Orthorhombic BAlNSb from first principles

This crystal was modelled from GaAlNP (Pmc21; itself made from GaN by substitution) by replacing Ga by B, then replacing P by Sb.

VASP relaxed the cell in PBEsol, with PBE PAW potentials (B, N, Al, Sb), a 520 eV cutoff, Gaussian smearing of 0.1 eV.

Computing times, on virtual CPUs of a shared server
Method | k-points | One run
PBEsol (VASP) | 11×7×7 | 2.9 min on 1 CPU
r2SCAN+D3(BJ) (VASP) | 11×7×7 | 4.7 min on 2 CPUs
One run is the wall time to compute the 8-atom cell from scratch, at fixed geometry with those k-points, plus any analysis of its bands, orbitals and charges, which differs between methods.

An atom moved by 1.0 Å as the cell relaxed, so its bonds may not be those that it was built with. The cell's proportions changed by 54% as it relaxed. A machine-learned potential finds that this structure, once disturbed, distorts and gains at least 29 meV per atom. The density of states is a broadened average over interpolated bands, and can be 20% or more from the value at the Fermi level itself.

The crystal is orthorhombic, Pmc21 (No. 26), with a = 3.470 Å, b = 8.322 Å, c = 4.740 Å. Its sites are N 2a (0, 0.563, 0.140); Al 2b (1/2, 0.657, 0.072); Sb 2b (1/2, 0.208, 0.073); B 2a (0, 0.590, 0.466).

Property | PBEsol
Formation energy (eV/atom) | −0.191
Volume per atom (Å³) | 17.11
Density of states at E_F (states/eV per atom) | 0.12
Highest phonon at Γ (cm⁻¹) | 993

It has no band gap in PBEsol. Local-orbital PBE in the program CP2K disagrees on the volume per atom, giving 18.49 Å³. The machine-learned potential MACE-MPA-0 has no result, as it relaxes the crystal to another structure.

At 0 K, PBEsol finds it unstable against strain.